Relaxed structures: Mn4Pt2CuAg

Biaxial strain was applied to Mn4Pt2CuAg in the (001) plane. Positive strain is tensile. Indices refer to the conventional cell of the ordered crystal (C222). On the tetragonal axes of the simpler crystal in which Ag and Cu aren't told apart, (001) is of the type {110}. The atoms and the rest of the lattice relaxed, so that the only stress is the imposed one.

Mn4Pt2CuAg (C222), spin-polarized, relaxed in PBEsol:
{"group": "C222", "cell": {"a": 5.302, "b": 7.739, "c": 5.314}, "sites": [["Ag", "2d", 0, 0, 0.5], ["Cu", "2b", 0, 0.5, 0], ["Mn", "2a", 0, 0, 0], ["Mn", "2c", 0, 0.5, 0.5], ["Mn", "4k", 0.25, 0.25, 0.7521], ["Pt", "4k", 0.25, 0.25, 0.239]]}

Mn4Pt2CuAg (C222), +1% biaxial strain in the (001) plane, spin-polarized, relaxed in PBEsol:
{"group": "C222", "cell": {"a": 5.355, "b": 7.819, "c": 5.285}, "sites": [["Ag", "2b", 0, 0.5, 0], ["Cu", "2d", 0, 0, 0.5], ["Mn", "2a", 0, 0, 0], ["Mn", "2c", 0, 0.5, 0.5], ["Mn", "4k", 0.25, 0.25, 0.7484], ["Pt", "4k", 0.25, 0.25, 0.2604]]}

Mn4Pt2CuAg (C222), +2% biaxial strain in the (001) plane, spin-polarized, relaxed in PBEsol:
{"group": "C222", "cell": {"a": 5.408, "b": 7.897, "c": 5.259}, "sites": [["Ag", "2b", 0, 0.5, 0], ["Cu", "2d", 0, 0, 0.5], ["Mn", "2a", 0, 0, 0], ["Mn", "2c", 0, 0.5, 0.5], ["Mn", "4k", 0.25, 0.25, 0.7489], ["Pt", "4k", 0.25, 0.25, 0.26]]}

Mn4Pt2CuAg (C222), +3% biaxial strain in the (001) plane, spin-polarized, relaxed in PBEsol:
{"group": "C222", "cell": {"a": 5.461, "b": 7.974, "c": 5.234}, "sites": [["Ag", "2b", 0, 0.5, 0], ["Cu", "2d", 0, 0, 0.5], ["Mn", "2a", 0, 0, 0], ["Mn", "2c", 0, 0.5, 0.5], ["Mn", "4k", 0.25, 0.25, 0.7493], ["Pt", "4k", 0.25, 0.25, 0.2595]]}

Mn4Pt2CuAg (C222), +3% biaxial strain in the (001) plane, other dimensions held, spin-polarized, relaxed in PBEsol:
{"group": "C222", "cell": {"a": 5.461, "b": 7.974, "c": 5.314}, "sites": [["Ag", "2b", 0, 0.5, 0], ["Cu", "2d", 0, 0, 0.5], ["Mn", "2a", 0, 0, 0], ["Mn", "2c", 0, 0.5, 0.5], ["Mn", "4k", 0.25, 0.25, 0.7486], ["Pt", "4k", 0.25, 0.25, 0.26]]}
